Relaxed structures: Ti6SnSb2

In Ti6SnSb2, every Sn atom was replaced by C, Al or In. Each began in the structure of Ti6SnSb2, and the atoms and the lattice relaxed within its symmetry.

Ti6SnSb2 (P-62m), relaxed in r2SCAN+SOC:
{"group": "P-62m", "cell": {"a": 7.199, "c": 3.809}, "sites": [["Sb", "2d", "1/3", "2/3", 0.5], ["Sn", "1a", 0, 0, 0], ["Ti", "3f", 0, 0.5938, 0], ["Ti", "3g", 0, 0.2563, 0.5]]}

Ti6CSb2 (P-62m), relaxed in r2SCAN+SOC:
{"group": "P-62m", "cell": {"a": 6.982, "c": 3.442}, "sites": [["C", "1a", 0, 0, 0], ["Sb", "2d", "1/3", "2/3", 0.5], ["Ti", "3f", 0, 0.6314, 0], ["Ti", "3g", 0, 0.2225, 0.5]]}

Ti6AlSb2 (P-62m), relaxed in PBEsol:
{"group": "P-62m", "cell": {"a": 7.084, "c": 3.683}, "sites": [["Al", "1a", 0, 0, 0], ["Sb", "2d", "1/3", "2/3", 0.5], ["Ti", "3f", 0, 0.6033, 0], ["Ti", "3g", 0, 0.2434, 0.5]]}

Ti6AlSb2 (P-62m), relaxed in r2SCAN+SOC:
{"group": "P-62m", "cell": {"a": 7.089, "c": 3.789}, "sites": [["Al", "1a", 0, 0, 0], ["Sb", "2d", "1/3", "2/3", 0.5], ["Ti", "3f", 0, 0.6048, 0], ["Ti", "3g", 0, 0.2383, 0.5]]}

Ti6InSb2 (P-62m), relaxed in r2SCAN+SOC:
{"group": "P-62m", "cell": {"a": 7.264, "c": 3.733}, "sites": [["In", "1a", 0, 0, 0], ["Sb", "2d", "1/3", "2/3", 0.5], ["Ti", "3f", 0, 0.5919, 0], ["Ti", "3g", 0, 0.259, 0.5]]}

Ti6AlSb2 (P-62m), held on the lattice of Ti6SnSb2, relaxed in r2SCAN:
{"group": "P-62m", "cell": {"a": 7.2, "c": 3.809}, "sites": [["Al", "1a", 0, 0, 0], ["Sb", "2d", "1/3", "2/3", 0.5], ["Ti", "3f", 0, 0.607, 0], ["Ti", "3g", 0, 0.2384, 0.5]]}

Ti6AlSb2 (P-62m), held on the lattice of Ti6SnSb2, relaxed in PBEsol:
{"group": "P-62m", "cell": {"a": 7.166, "c": 3.742}, "sites": [["Al", "1a", 0, 0, 0], ["Sb", "2d", "1/3", "2/3", 0.5], ["Ti", "3f", 0, 0.6045, 0], ["Ti", "3g", 0, 0.242, 0.5]]}

Ti6AlSb2 (P-62m), held on the lattice of Ti6SnSb2, relaxed in r2SCAN+SOC:
{"group": "P-62m", "cell": {"a": 7.199, "c": 3.809}, "sites": [["Al", "1a", 0, 0, 0], ["Sb", "2d", "1/3", "2/3", 0.5], ["Ti", "3f", 0, 0.607, 0], ["Ti", "3g", 0, 0.2384, 0.5]]}
